NbMo3C2N2 (Pmm2)

This crystal was modelled from NbW3C2N2 (Pmm2; itself made from WN by substitution) by replacing W by Mo.

How was it computed?
Structure relaxed by PBEsol in the program Quantum ESPRESSO. Relaxed separately: the machine-learned potential PET-MAD-S 1.6.

Computing times, on virtual CPUs of a shared server
Method | k-points | One run
PBEsol (Quantum ESPRESSO) | 12×6×7 | 1.7 min on 8 CPUs
r2SCAN (VASP) | 12×6×7 | not given
PET-MAD-S 1.6 | n/a | under 1 s on 1 CPU
One run is the wall time to compute the 8-atom cell from scratch, at fixed geometry with those k-points, plus any analysis of its bands, orbitals and charges, which differs between methods.

The density of states is a broadened average over interpolated bands, and can be 20% or more from the value at the Fermi level itself. The formation energy's elemental references include diamond-cubic C.

Where are the atoms?
The crystal is orthorhombic (Pmm2). Its primitive cell in POSCAR format:
NbMo3C2N2
1.0
2.8979 0 0
0 5.6136 0
0 0 5.0092
C N Nb Mo
2 2 1 3
Direct
0.5 0.7536 0.1653
0.5 0.2464 0.1653
0 0.7552 0.667
0 0.2448 0.667
0.5 0.5 0.502
0 0 0.9985
0 0.5 0.0021
0.5 0 0.4994

What is known of its stability?
At 0 K, PET-MAD-S 1.6 finds no imaginary vibration in a supercell of 32 atoms.

What does the calculation predict?
Formation energy (eV/atom): PBEsol gives −0.631, PET-MAD-S 1.6 gives −0.539
Volume per atom (Å³): PBEsol gives 10.19, PET-MAD-S 1.6 gives 10.51
Bulk modulus (GPa): PET-MAD-S 1.6 gives 270
Density of states at E_F (states/eV per atom): PBEsol gives 0.22

It has no band gap in PBEsol, and the states at the Fermi level are mainly Mo d.